Relaxed structures: Y3ScO6

Biaxial strain was applied to Y3ScO6 in the (10-10) plane. Positive strain is tensile. The atoms and the rest of the lattice relaxed, so that the only stress is the imposed one.

Y3ScO6 (R3), -0.5% biaxial strain in the (10-10) plane, relaxed in PBEsol (VASP):
10
Lattice="-2.8085 -4.8709 1.6397 -0.0002 -4.8683 -3.272 2.8087 -4.8709 1.64" pbc="T T T"
O 0.764 -8.479 -1.854
O -1.117 -6.087 -1.76
O 2.076 -6.087 -0.096
Y 0.003 -12.563 0.01
Y 0.003 -9.363 0.001
Y -0.003 -5.292 0.007
Sc -0.001 -2.134 -0.003
O -1.979 -8.478 0.263
O 1.203 -8.479 1.604
O -0.95 -6.088 1.867

Y3ScO6 (R3), +0.5% biaxial strain in the (10-10) plane, relaxed in PBEsol (VASP):
10
Lattice="-2.8369 -4.918 1.6206 0.0002 -4.9208 -3.2492 2.8368 -4.918 1.6203" pbc="T T T"
O 0.78 -8.565 -1.842
O -1.135 -6.152 -1.751
O 2.09 -6.151 -0.099
Y -0.003 -12.677 -0.01
Y -0.002 -9.463 -0.001
Y 0.003 -5.335 -0.007
Sc 0.001 -2.161 0.002
O -1.993 -8.565 0.247
O 1.223 -8.565 1.582
O -0.964 -6.15 1.839

Y3ScO6 (R3), +1% biaxial strain in the (10-10) plane, relaxed in PBEsol (VASP):
10
Lattice="-2.8512 -4.9415 1.6108 0.0004 -4.9473 -3.2386 2.8508 -4.9415 1.6101" pbc="T T T"
O 0.788 -8.608 -1.838
O -1.143 -6.185 -1.747
O 2.097 -6.183 -0.102
Y -0.006 -12.734 -0.021
Y -0.005 -9.513 -0.004
Y 0.005 -5.357 -0.015
Sc 0.001 -2.174 0.005
O -2 -8.609 0.238
O 1.232 -8.608 1.57
O -0.971 -6.181 1.824

Y3ScO6 (R3), +1% biaxial strain in the (10-10) plane, other dimensions held, relaxed in PBEsol (VASP):
10
Lattice="-2.851 -4.9434 1.6297 0 -4.9434 -3.2594 2.851 -4.9434 1.6297" pbc="T T T"
O 0.785 -8.606 -1.843
O -1.14 -6.183 -1.753
O 2.098 -6.183 -0.096
Y -0.003 -12.735 -0.003
Y -0.003 -9.512 0.004
Y 0.003 -5.355 -0.005
Sc 0.001 -2.173 0.004
O -2.003 -8.61 0.25
O 1.229 -8.61 1.594
O -0.967 -6.184 1.847
